Relaxed structures: Ti2Sn2S7Se

One point defect at a time was put into Ti2Sn2S7Se: Ti vacancy (next to 6 S); Sn-on-Ti antisite (next to 6 S); Ti-on-Sn antisite (site 1 of 2). The perfect cell has 36 atoms. Its lattice was held, and the atoms relaxed.

Ti2Sn2S7Se (P3m1), relaxed in PBE+D3(BJ) (VASP):
{"group": "P3m1", "cell": {"a": 3.541, "c": 23.17}, "sites": [["S", "1a", 0, 0, 0.2561], ["S", "1a", 0, 0, 0.7429], ["S", "1a", 0, 0, 0.9997], ["S", "1b", "1/3", "2/3", 0.3731], ["S", "1b", "1/3", "2/3", 0.8743], ["S", "1c", "2/3", "1/3", 0.1311], ["S", "1c", "2/3", "1/3", 0.6215], ["Se", "1a", 0, 0, 0.4968], ["Sn", "1b", "1/3", "2/3", 0.0655], ["Sn", "1c", "2/3", "1/3", 0.8087], ["Ti", "1b", "1/3", "2/3", 0.5657], ["Ti", "1c", "2/3", "1/3", 0.3146]]}

A neutral Ti vacancy (next to 6 S) in Ti2Sn2S7Se (P3m1), 36-atom cell, spin-polarized, relaxed in PBE+D3(BJ) (VASP):
35
Lattice="5.3109 3.0663 0 5.3109 -3.0663 0 0 0 -23.1698" pbc="T T T"
S 5.559 -2.92 -23.151
S 3.791 0.142 -23.151
S 7.336 0.147 -23.136
Sn 3.802 -1.893 -21.615
Sn 2.025 1.168 -21.625
Sn 5.565 1.17 -21.625
S 2.032 -0.851 -20.101
S 5.565 -0.875 -20.096
S 3.82 2.185 -20.101
S 7.424 0.198 -17.534
S 5.542 -2.753 -16.792
S 3.928 0.044 -16.792
Ti 8.635 -0.858 -15.913
Ti 7.116 1.775 -15.913
S 6.524 -2.19 -15.026
S 4.906 0.612 -15.026
S 8.336 0.724 -14.298
Se 6.818 -0.152 -11.672
Se 3.296 -0.133 -11.687
Se 5.074 2.921 -11.687
Ti 1.572 0.902 -10.082
Ti 5.108 0.91 -10.082
Ti 8.654 0.908 -10.101
S 5.077 -1.157 -8.796
S 8.622 -1.149 -8.795
S 6.857 1.908 -8.795
S 0.04 0.023 -5.959
S 3.581 0.023 -5.959
S 7.121 0.023 -5.96
Sn 1.815 -0.997 -4.436
Sn 5.356 -0.996 -4.436
Sn 3.585 2.07 -4.436
S 3.592 -2.014 -2.915
S 1.823 1.053 -2.914
S 5.364 1.052 -2.914

A neutral Sn-on-Ti antisite (next to 6 S) in Ti2Sn2S7Se (P3m1), 36-atom cell, relaxed in PBE+D3(BJ) (VASP):
{"group": "P31m", "cell": {"a": 6.133, "c": 23.17}, "sites": [["S", "1a", 0, 0, 0.3771], ["S", "1a", 0, 0, 0.87], ["S", "2b", "1/3", "2/3", 0.3771], ["S", "2b", "1/3", "2/3", 0.8703], ["S", "3c", 0, 0.3332, 0.0015], ["S", "3c", 0, 0.3333, 0.2568], ["S", "3c", 0, 0.3506, 0.747], ["S", "3c", 0, 0.651, 0.6246], ["S", "3c", 0, 0.6666, 0.1255], ["Se", "3c", 0, 0.3333, 0.5017], ["Sn", "1a", 0, 0, 0.191], ["Sn", "1a", 0, 0, 0.687], ["Sn", "2b", "1/3", "2/3", 0.1911], ["Sn", "3c", 0, 0.6668, 0.9357], ["Ti", "2b", "1/3", "2/3", 0.6852], ["Ti", "3c", 0, 0.6666, 0.4329]]}

A neutral Ti-on-Sn antisite (site 1 of 2) in Ti2Sn2S7Se (P3m1), 36-atom cell, relaxed in PBE+D3(BJ) (VASP):
{"group": "P31m", "cell": {"a": 6.133, "c": 23.17}, "sites": [["S", "1a", 0, 0, 0.125], ["S", "1a", 0, 0, 0.6282], ["S", "2b", "1/3", "2/3", 0.1247], ["S", "2b", "1/3", "2/3", 0.6282], ["S", "3c", 0, 0.3285, 0.8706], ["S", "3c", 0, 0.3333, 0.3786], ["S", "3c", 0, 0.6666, 0.2563], ["S", "3c", 0, 0.6668, 0.7452], ["S", "3c", 0, 0.6908, 0.9976], ["Se", "3c", 0, 0.6667, 0.5034], ["Sn", "2b", "1/3", "2/3", 0.9388], ["Sn", "3c", 0, 0.3335, 0.1902], ["Ti", "1a", 0, 0, 0.4343], ["Ti", "1a", 0, 0, 0.9239], ["Ti", "2b", "1/3", "2/3", 0.4343], ["Ti", "3c", 0, 0.3332, 0.687]]}
